Relaxed structures: Zn2PN3

In Zn2PN3, a fraction x of the P atoms was replaced by As. Every composition used one cell of 12 atoms with 2 of these sites, and the atoms and the lattice relaxed.

Zn2PN3 (Cmc21), relaxed in vdW-DF3-opt1 (Quantum ESPRESSO):
{"group": "Cmc2_1", "cell": {"a": 9.316, "b": 5.443, "c": 4.959}, "sites": [["N", "4a", 0, 0.3792, 0.666], ["N", "8b", 0.1456, 0.1948, 0.0973], ["P", "4a", 0, 0.3398, 0.0129], ["Zn", "8b", 0.1647, 0.1593, 0.4986]]}

Zn2PN3 (Cmc21), relaxed in r2SCAN+D4 (our DFT code):
{"group": "Cmc2_1", "cell": {"a": 9.294, "b": 5.427, "c": 4.914}, "sites": [["N", "4a", 0, 0.3808, 0.6661], ["N", "8b", 0.1447, 0.1954, 0.0958], ["P", "4a", 0, 0.3398, 0.0126], ["Zn", "8b", 0.1648, 0.1596, 0.5002]]}

Zn4AsPN6 (Cm), relaxed in PBEsol (our DFT code):
{"group": "Cm", "cell": {"a": 5.493, "b": 9.426, "c": 5.053, "beta": 90.37}, "sites": [["As", "2a", 0.16, 0.5, 0.512], ["N", "2a", 0.122, 0.5, 0.142], ["N", "2a", 0.359, 0, 0.6731], ["N", "4b", 0.1942, 0.1443, 0.1022], ["N", "4b", 0.3156, 0.3442, 0.6041], ["P", "2a", 0.3336, 0, 0.0123], ["Zn", "4b", 0.1609, 0.1632, 0.4959], ["Zn", "4b", 0.342, 0.3313, 0.9988]]}

Zn4AsPN6 (Cm), relaxed in vdW-DF3-opt1 (Quantum ESPRESSO):
{"group": "Cm", "cell": {"a": 5.513, "b": 9.458, "c": 5.085, "beta": 90.4}, "sites": [["As", "2a", 0.1601, 0.5, 0.512], ["N", "2a", 0.1223, 0.5, 0.1393], ["N", "2a", 0.3563, 0, 0.6739], ["N", "4b", 0.1939, 0.1442, 0.1029], ["N", "4b", 0.3171, 0.3428, 0.6054], ["P", "2a", 0.3329, 0, 0.0122], ["Zn", "4b", 0.161, 0.163, 0.495], ["Zn", "4b", 0.3421, 0.331, 0.9987]]}

Zn4AsPN6 (Cm), relaxed in r2SCAN+D4 (our DFT code):
{"group": "Cm", "cell": {"a": 5.49, "b": 9.422, "c": 5.028, "beta": 90.32}, "sites": [["As", "2a", 0.1596, 0.5, 0.5117], ["N", "2a", 0.1206, 0.5, 0.1429], ["N", "2a", 0.3607, 0, 0.6732], ["N", "4b", 0.1949, 0.1435, 0.1012], ["N", "4b", 0.3146, 0.3452, 0.6028], ["P", "2a", 0.3339, 0, 0.0122], ["Zn", "4b", 0.1608, 0.1633, 0.497], ["Zn", "4b", 0.3423, 0.3311, 0.9997]]}

Zn4AsPN6 (Cm), relaxed in LDA (SIESTA):
{"group": "Cm", "cell": {"a": 5.448, "b": 9.345, "c": 5.019, "beta": 90.51}, "sites": [["As", "2a", 0.1607, 0.5, 0.5112], ["N", "2a", 0.1254, 0.5, 0.1364], ["N", "2a", 0.3545, 0, 0.6707], ["N", "4b", 0.1932, 0.1453, 0.1038], ["N", "4b", 0.3176, 0.3421, 0.6063], ["P", "2a", 0.3325, 0, 0.0111], ["Zn", "4b", 0.1608, 0.1627, 0.4958], ["Zn", "4b", 0.3419, 0.3312, 0.0001]]}

Zn2AsN3 (Cmc21), relaxed in r2SCAN (our DFT code):
{"group": "Cmc2_1", "cell": {"a": 9.595, "b": 5.575, "c": 5.154}, "sites": [["As", "4a", 0, 0.3336, 0.0113], ["N", "4a", 0, 0.3604, 0.65], ["N", "8b", 0.1534, 0.1847, 0.1075], ["Zn", "8b", 0.1676, 0.1597, 0.4972]]}

Zn2AsN3 (Cmc21), relaxed in vdW-DF3-opt1 (Quantum ESPRESSO):
{"group": "Cmc2_1", "cell": {"a": 9.613, "b": 5.586, "c": 5.202}, "sites": [["As", "4a", 0, 0.332, 0.0112], ["N", "4a", 0, 0.3556, 0.6466], ["N", "8b", 0.1559, 0.1816, 0.1103], ["Zn", "8b", 0.1676, 0.1604, 0.4962]]}

Zn2AsN3 (Cmc21), relaxed in r2SCAN+D4 (our DFT code):
{"group": "Cmc2_1", "cell": {"a": 9.56, "b": 5.554, "c": 5.135}, "sites": [["As", "4a", 0, 0.3334, 0.0111], ["N", "4a", 0, 0.3601, 0.6495], ["N", "8b", 0.1536, 0.1844, 0.1076], ["Zn", "8b", 0.1675, 0.1598, 0.4974]]}

Zn2AsN3 (Cmc21), relaxed in LDA (SIESTA):
{"group": "Cmc2_1", "cell": {"a": 9.491, "b": 5.52, "c": 5.136}, "sites": [["As", "4a", 0, 0.3312, 0.0103], ["N", "4a", 0, 0.3533, 0.6436], ["N", "8b", 0.1566, 0.1809, 0.1114], ["Zn", "8b", 0.1674, 0.1605, 0.497]]}
